Relaxed structures: Mn3Ir

A uniaxial stress strained Mn3Ir along [1-100]. Positive strain is tensile. The atoms and the rest of the lattice relaxed, so that the only stress is the imposed one.

Mn3Ir (P63/mmc), -0.75% uniaxial strain along [1-100], relaxed in PBE (VASP):
{"group": "Cmcm", "cell": {"a": 5.181, "b": 8.882, "c": 4.047}, "sites": [["Ir", "4c", 0, 0.3343, 0.75], ["Mn", "4c", 0, 0.1568, 0.25], ["Mn", "8g", 0.2343, 0.0788, 0.75]]}

Mn3Ir (P63/mmc), -1.5% uniaxial strain along [1-100], relaxed in PBE (VASP):
{"group": "Cmcm", "cell": {"a": 5.196, "b": 8.815, "c": 4.052}, "sites": [["Ir", "4c", 0, 0.3352, 0.75], ["Mn", "4c", 0, 0.1572, 0.25], ["Mn", "8g", 0.2338, 0.0793, 0.75]]}

Mn3Ir (P63/mmc), -2.25% uniaxial strain along [1-100], relaxed in PBE (VASP):
{"group": "Cmcm", "cell": {"a": 5.213, "b": 8.748, "c": 4.057}, "sites": [["Ir", "4c", 0, 0.3362, 0.75], ["Mn", "4c", 0, 0.1577, 0.25], ["Mn", "8g", 0.2331, 0.0797, 0.75]]}

Mn3Ir (P63/mmc), -2.25% uniaxial strain along [1-100], other dimensions held, relaxed in PBE (VASP):
{"group": "Cmcm", "cell": {"a": 5.167, "b": 8.748, "c": 4.041}, "sites": [["Ir", "4c", 0, 0.3354, 0.75], ["Mn", "4c", 0, 0.1576, 0.25], ["Mn", "8g", 0.2343, 0.0796, 0.75]]}
